Relaxed structures: Al8C4S3O

Biaxial strain was applied to Al8C4S3O in the (0001) plane. Positive strain is tensile. Indices refer to the conventional cell of the ordered crystal (R3m). The atoms and the rest of the lattice relaxed, so that the only stress is the imposed one.

Al8C4S3O (R3m), +0.5% biaxial strain in the (0001) plane, relaxed in PBEsol (GPAW):
{"group": "R3m", "cell": {"a": 6.795, "c": 17.98}, "sites": [["Al", "3a", 0, 0, 0.0211], ["Al", "3a", 0, 0, 0.469], ["Al", "9b", 0, 0.5, 0.4806], ["Al", "9b", 0.182, 0.364, 0.3515], ["C", "3a", 0, 0, 0.127], ["C", "9b", 0.167, 0.334, 0.4575], ["O", "3a", 0, 0, 0.651], ["S", "9b", 0.167, 0.3339, 0.9543]]}

Al8C4S3O (R3m), +1% biaxial strain in the (0001) plane, relaxed in PBEsol (GPAW):
{"group": "R3m", "cell": {"a": 6.829, "c": 17.937}, "sites": [["Al", "3a", 0, 0, 0.0208], ["Al", "3a", 0, 0, 0.4688], ["Al", "9b", 0.1667, 0.3334, 0.814], ["Al", "9b", 0.1823, 0.3645, 0.3514], ["C", "3a", 0, 0, 0.127], ["C", "9b", 0.167, 0.3339, 0.4576], ["O", "3a", 0, 0, 0.6511], ["S", "9b", 0.167, 0.334, 0.9544]]}

Al8C4S3O (R3m), +1.5% biaxial strain in the (0001) plane, relaxed in PBEsol (GPAW):
{"group": "R3m", "cell": {"a": 6.863, "c": 17.896}, "sites": [["Al", "3a", 0, 0, 0.0206], ["Al", "3a", 0, 0, 0.4687], ["Al", "9b", 0.1668, 0.3335, 0.8139], ["Al", "9b", 0.1825, 0.3651, 0.3512], ["C", "3a", 0, 0, 0.1271], ["C", "9b", 0.1669, 0.3339, 0.4578], ["O", "3a", 0, 0, 0.6511], ["S", "9b", 0.167, 0.334, 0.9546]]}

Al8C4S3O (R3m), +1.5% biaxial strain in the (0001) plane, other dimensions held, relaxed in PBEsol (GPAW):
{"group": "R3m", "cell": {"a": 6.863, "c": 18.023}, "sites": [["Al", "3a", 0, 0, 0.0207], ["Al", "3a", 0, 0, 0.4683], ["Al", "9b", 0.1668, 0.3335, 0.8137], ["Al", "9b", 0.1824, 0.3648, 0.3515], ["C", "3a", 0, 0, 0.1268], ["C", "9b", 0.167, 0.3339, 0.4575], ["O", "3a", 0, 0, 0.6519], ["S", "9b", 0.167, 0.334, 0.9548]]}
